Computed properties of WHf3O8 (P2/m)

WHf3O8 was modelled from WRu3O8 (P2/m; itself made from RuO2 by substitution) by replacing Ru by Hf.

Method
VASP relaxed the cell in r2SCAN, with PBE PAW potentials (O, Hf_pv, W_sv), a 520 eV cutoff, Gaussian smearing of 0.1 eV. A copy was also relaxed with the machine-learned potential PET-OMat-S.

Computing times, on virtual CPUs of a shared Intel Xeon server
Method | k-points | One run
r2SCAN (VASP) | 7×11×4 | 5.8 min on 2 CPUs
revTPSS (VASP) | 7×11×4 | 3.5 min on 4 CPUs
PET-OMat-S | n/a | under 1 s on 1 CPU
One run is the wall time to compute the 12-atom cell from scratch, at fixed geometry with those k-points, plus any analysis of its bands, orbitals and charges, which differs between methods.

The density of states is a broadened average over interpolated bands, and can be 20% or more from the value at the Fermi level itself.

Structure
The crystal is monoclinic (P2/m). Its primitive cell in extended XYZ format, in Å:
12
Lattice="0 4.828 0.0015 3.1493 0 0 0 0.0906 -9.6093" pbc="T T T"
O 1.575 3.978 -8.134
O 1.575 0.94 -1.474
O 0 3.357 -0.952
O 0 1.562 -8.656
O 1.575 3.888 -3.39
O 1.575 1.03 -6.218
O 0 3.414 -5.734
O 0 1.505 -3.873
Hf 1.575 2.414 0.001
Hf 0 0.078 -7.187
Hf 0 4.841 -2.42
W 1.575 2.459 -4.804

Properties
Formation energy (eV/atom): r2SCAN gives −3.309
Volume per atom (Å³): r2SCAN gives 12.18, PET-OMat-S gives 12.64
Density of states within 0.4 eV of E_F (states/eV per atom): r2SCAN gives 0.42

It has no band gap in r2SCAN, and the states at the Fermi level are mainly W d.

Stability
At 0 K, PET-OMat-S finds it unstable, with imaginary vibration at the zone centre (down to 391i cm⁻¹).